Relaxed structures: LaRh2NiGa4

One point defect at a time was put into LaRh2NiGa4: Ga-on-Ni antisite; Ga vacancy (13-fold site); La vacancy. The perfect cell has 32 atoms. Its lattice was held, and the atoms relaxed.

LaRh2NiGa4 (R-3m), relaxed in r2SCAN:
{"group": "R-3m", "cell": {"a": 4.198, "c": 26.66}, "sites": [["Ga", "6c", 0, 0, 0.1323], ["Ga", "6c", 0, 0, 0.4064], ["La", "3a", 0, 0, 0], ["Ni", "3b", 0, 0, 0.5], ["Rh", "6c", 0, 0, 0.2267]]}

LaRh2NiGa4 (R-3m), relaxed in PBEsol:
{"group": "R-3m", "cell": {"a": 4.184, "c": 26.243}, "sites": [["Ga", "6c", 0, 0, 0.132], ["Ga", "6c", 0, 0, 0.4051], ["La", "3a", 0, 0, 0], ["Ni", "3b", 0, 0, 0.5], ["Rh", "6c", 0, 0, 0.2278]]}

A neutral Ga-on-Ni antisite in LaRh2NiGa4 (R-3m), 32-atom cell, relaxed in r2SCAN:
{"group": "R-3m", "cell": {"a": 8.396, "c": 26.66}, "sites": [["Ga", "3a", 0, 0, 0], ["Ga", "6c", 0, 0, 0.0971], ["Ga", "6c", 0, 0, 0.3643], ["Ga", "18h", 0.0066, 0.5033, 0.0939], ["Ga", "18h", 0.0125, 0.5063, 0.3712], ["La", "3b", 0, 0, 0.5], ["La", "9d", 0, 0.5, 0.5], ["Ni", "9e", 0, 0.5, 0], ["Rh", "6c", 0, 0, 0.2677], ["Rh", "18h", 0.0007, 0.5003, 0.7239]]}

A neutral Ga-on-Ni antisite in LaRh2NiGa4 (R-3m), 32-atom cell, relaxed in PBEsol:
{"group": "R-3m", "cell": {"a": 8.369, "c": 26.243}, "sites": [["Ga", "3a", 0, 0, 0], ["Ga", "6c", 0, 0, 0.0984], ["Ga", "6c", 0, 0, 0.3644], ["Ga", "18h", 0.0067, 0.5033, 0.0953], ["Ga", "18h", 0.0125, 0.5062, 0.3714], ["La", "3b", 0, 0, 0.5], ["La", "9d", 0, 0.5, 0.5], ["Ni", "9e", 0, 0.5, 0], ["Rh", "6c", 0, 0, 0.2661], ["Rh", "18h", 0, 0.5, 0.2749]]}

A neutral Ga vacancy (13-fold site) in LaRh2NiGa4 (R-3m), 32-atom cell, relaxed in r2SCAN:
{"group": "R3m", "cell": {"a": 8.396, "c": 26.66}, "sites": [["Ga", "3a", 0, 0, 0.1333], ["Ga", "3a", 0, 0, 0.4065], ["Ga", "3a", 0, 0, 0.5915], ["Ga", "9b", 0.0015, 0.5007, 0.8669], ["Ga", "9b", 0.002, 0.501, 0.407], ["Ga", "9b", 0.0098, 0.5049, 0.5906], ["Ga", "9b", 0.1699, 0.3399, 0.468], ["La", "3a", 0, 0, 0.0014], ["La", "9b", 0.1674, 0.3349, 0.3329], ["Ni", "3a", 0, 0, 0.4987], ["Ni", "9b", 0.1694, 0.3388, 0.8329], ["Rh", "3a", 0, 0, 0.2298], ["Rh", "3a", 0, 0, 0.7753], ["Rh", "9b", 0.0006, 0.5003, 0.2279], ["Rh", "9b", 0.1678, 0.3356, 0.1057]]}

A neutral Ga vacancy (13-fold site) in LaRh2NiGa4 (R-3m), 32-atom cell, relaxed in PBEsol:
{"group": "R3m", "cell": {"a": 8.369, "c": 26.243}, "sites": [["Ga", "3a", 0, 0, 0.133], ["Ga", "3a", 0, 0, 0.4051], ["Ga", "3a", 0, 0, 0.5927], ["Ga", "9b", 0.0013, 0.5007, 0.8674], ["Ga", "9b", 0.003, 0.5015, 0.4058], ["Ga", "9b", 0.0102, 0.5051, 0.592], ["Ga", "9b", 0.1694, 0.3389, 0.4674], ["La", "3a", 0, 0, 0.0017], ["La", "9b", 0.1673, 0.3347, 0.3328], ["Ni", "3a", 0, 0, 0.4986], ["Ni", "9b", 0.1692, 0.3384, 0.833], ["Rh", "3a", 0, 0, 0.2308], ["Rh", "3a", 0, 0, 0.7752], ["Rh", "9b", 0.1667, 0.3335, 0.5619], ["Rh", "9b", 0.1676, 0.3352, 0.1047]]}

A neutral La vacancy in LaRh2NiGa4 (R-3m), 32-atom cell, relaxed in r2SCAN:
{"group": "R-3m", "cell": {"a": 8.396, "c": 26.66}, "sites": [["Ga", "6c", 0, 0, 0.1356], ["Ga", "6c", 0, 0, 0.4069], ["Ga", "18h", 0.0052, 0.5026, 0.8689], ["Ga", "18h", 0.0243, 0.5122, 0.5961], ["La", "9e", 0, 0.5, 0], ["Ni", "3b", 0, 0, 0.5], ["Ni", "9d", 0, 0.5, 0.5], ["Rh", "6c", 0, 0, 0.2314], ["Rh", "18h", 0.0012, 0.5006, 0.2252]]}

A neutral La vacancy in LaRh2NiGa4 (R-3m), 32-atom cell, relaxed in PBEsol:
{"group": "R-3m", "cell": {"a": 8.369, "c": 26.243}, "sites": [["Ga", "6c", 0, 0, 0.137], ["Ga", "6c", 0, 0, 0.4058], ["Ga", "18h", 0.0068, 0.5034, 0.8699], ["Ga", "18h", 0.03, 0.515, 0.5984], ["La", "9e", 0, 0.5, 0], ["Ni", "3b", 0, 0, 0.5], ["Ni", "9d", 0, 0.5, 0.5], ["Rh", "6c", 0, 0, 0.2348], ["Rh", "18h", 0.001, 0.5005, 0.2257]]}
